Relaxed structures: SnPtS4

In SnPtS4, one S atom in 16 (site 2 of 4) was replaced by P or Se. All runs used one cell of 24 atoms, in which the atoms and the lattice relaxed.

SnPtS4 (P3m1), relaxed in rev-vdW-DF2 (VASP):
{"group": "P3m1", "cell": {"a": 3.621, "c": 11.141}, "sites": [["Pt", "1a", 0, 0, 0.8725], ["S", "1a", 0, 0, 0.2422], ["S", "1b", "1/3", "2/3", 0.5124], ["S", "1b", "1/3", "2/3", 0.981], ["S", "1c", "2/3", "1/3", 0.7648], ["Sn", "1c", "2/3", "1/3", 0.3771]]}

P substituting for S (site 2 of 4) in SnPtS4 (P3m1), 1 in 16, spin-polarized, relaxed in rev-vdW-DF2 (VASP):
{"group": "P3m1", "cell": {"a": 7.278, "c": 10.863}, "sites": [["P", "1a", 0, 0, 0.2339], ["Pt", "1c", "2/3", "1/3", 0.1329], ["Pt", "3d", 0.1671, 0.3342, 0.134], ["S", "1b", "1/3", "2/3", 0.0098], ["S", "1b", "1/3", "2/3", 0.4812], ["S", "1c", "2/3", "1/3", 0.7562], ["S", "3d", 0.0011, 0.5005, 0.2411], ["S", "3d", 0.1665, 0.3331, 0.757], ["S", "3d", 0.3313, 0.1656, 0.0239], ["S", "3d", 0.3321, 0.166, 0.48], ["Sn", "1a", 0, 0, 0.6201], ["Sn", "3d", 0.0006, 0.5003, 0.6192]]}

Se substituting for S (site 2 of 4) in SnPtS4 (P3m1), 1 in 16, relaxed in rev-vdW-DF2 (VASP):
{"group": "P3m1", "cell": {"a": 7.264, "c": 11.198}, "sites": [["Pt", "1c", "2/3", "1/3", 0.1258], ["Pt", "3d", 0.1684, 0.3367, 0.1248], ["S", "1b", "1/3", "2/3", 0.0122], ["S", "1b", "1/3", "2/3", 0.4901], ["S", "1c", "2/3", "1/3", 0.7584], ["S", "3d", 0.0014, 0.5007, 0.2316], ["S", "3d", 0.1662, 0.3325, 0.7582], ["S", "3d", 0.3328, 0.1664, 0.0187], ["S", "3d", 0.3346, 0.1673, 0.49], ["Se", "1a", 0, 0, 0.2455], ["Sn", "1a", 0, 0, 0.6238], ["Sn", "3d", 0.0003, 0.5002, 0.6248]]}
